Relaxed structures: MgCdCl4

One point defect at a time was put into a sheet of MgCdCl4: Mg vacancy; Cl vacancy (next to 1 Cd and 2 Mg); Cd vacancy. The perfect cell has 24 atoms. Its lattice was held, and the atoms relaxed.

A sheet of MgCdCl4, relaxed in PBEsol (VASP):
24
Lattice="7.444 6.4168 0 -7.444 6.4168 0 0 0 15.8693" pbc="T T F"
Cl 0.852 3.69 6.542
Cl -2.711 3.802 6.511
Cl -0.852 6.898 6.542
Cl 6.592 6.898 6.542
Cl -4.733 7.011 6.511
Cl 2.711 7.011 6.511
Cl 0.852 10.107 6.542
Cl -2.711 10.219 6.511
Mg 0.906 1.604 7.935
Cd -4.671 4.813 7.935
Mg -0.906 4.813 7.935
Cd 2.773 4.813 7.935
Cd -2.773 8.021 7.935
Mg 0.906 8.021 7.935
Cd 4.671 8.021 7.935
Mg -0.906 11.229 7.935
Cl -0.852 2.727 9.327
Cl -6.592 5.935 9.327
Cl 0.852 5.935 9.327
Cl -0.852 9.144 9.327
Cl 2.711 2.614 9.359
Cl -2.711 5.823 9.359
Cl 4.733 5.823 9.359
Cl 2.711 9.031 9.359

A neutral Mg vacancy in a sheet of MgCdCl4, 24-atom cell, spin-polarized, relaxed in PBEsol (VASP):
23
Lattice="7.444 6.4168 0 -7.444 6.4168 0 0 0 15.8693" pbc="T T F"
Cl -2.887 10.144 6.433
Cl -2.745 3.773 6.547
Cl -0.858 6.851 6.49
Cl -4.719 7.033 6.538
Cl 2.727 6.989 6.469
Cl 0.938 10.024 6.464
Cl 0.858 3.691 6.583
Cl 6.672 7.044 6.558
Mg 0.917 8.013 7.847
Cd -4.782 4.813 7.935
Mg -0.948 4.813 7.935
Cd 2.819 4.813 7.935
Cd -2.718 8.078 7.911
Mg 0.917 1.612 8.022
Cd 4.726 7.964 7.958
Cl -2.745 5.853 9.323
Cl 0.858 5.934 9.287
Cl -0.772 8.998 9.311
Cl 2.725 9.009 9.331
Cl 2.727 2.636 9.4
Cl -0.858 2.774 9.379
Cl 4.557 5.898 9.436
Cl -6.506 6.018 9.405

A neutral Cl vacancy (next to 1 Cd and 2 Mg) in a sheet of MgCdCl4, 24-atom cell, spin-polarized, relaxed in PBEsol (VASP):
23
Lattice="7.444 6.4168 0 -7.444 6.4168 0 0 0 15.8693" pbc="T T F"
Cl -4.81 6.954 6.395
Cl -2.687 10.324 6.415
Cl 6.565 6.927 6.548
Cl -2.7 3.821 6.561
Cl 0.735 3.76 6.575
Cl 2.591 7.06 6.587
Cl 0.853 10.073 6.586
Cd -2.494 7.864 7.542
Mg 0.949 1.596 7.899
Cd 2.777 4.765 7.882
Cd 4.654 8.002 7.948
Mg -0.939 11.235 7.938
Cd -4.672 4.885 7.953
Mg -0.99 4.662 8.15
Mg 0.98 8.174 8.156
Cl 2.82 2.556 9.174
Cl -6.61 5.946 9.319
Cl 0.757 5.983 9.256
Cl -0.823 2.61 9.414
Cl -2.734 5.787 9.419
Cl 4.679 5.819 9.357
Cl -0.854 9.209 9.37
Cl 2.803 9.098 9.46

A neutral Cd vacancy in a sheet of MgCdCl4, 24-atom cell, relaxed in PBEsol (VASP):
23
Lattice="7.444 6.4168 0 -7.444 6.4168 0 0 0 15.8693" pbc="T T F"
Cl -2.722 10.364 6.27
Cl 2.64 7.257 6.355
Cl 6.505 6.895 6.473
Cl 0.807 3.57 6.555
Cl -2.816 3.867 6.64
Cl -0.83 6.837 6.553
Cl 1.008 10.272 6.66
Cl -4.289 7.513 7.08
Cd 2.79 4.977 7.442
Mg 0.551 1.604 7.933
Mg 0.742 8.02 7.933
Cd 4.579 8.02 7.933
Mg -1.015 11.096 7.858
Mg -1.015 4.945 8.009
Cd -4.654 4.647 8.425
Cl -4.289 8.528 8.787
Cl 1.008 5.769 9.207
Cl 4.628 5.757 9.227
Cl -6.637 6.054 9.311
Cl -0.83 9.204 9.314
Cl -0.939 2.729 9.393
Cl 2.64 8.783 9.512
Cl -2.722 5.677 9.597
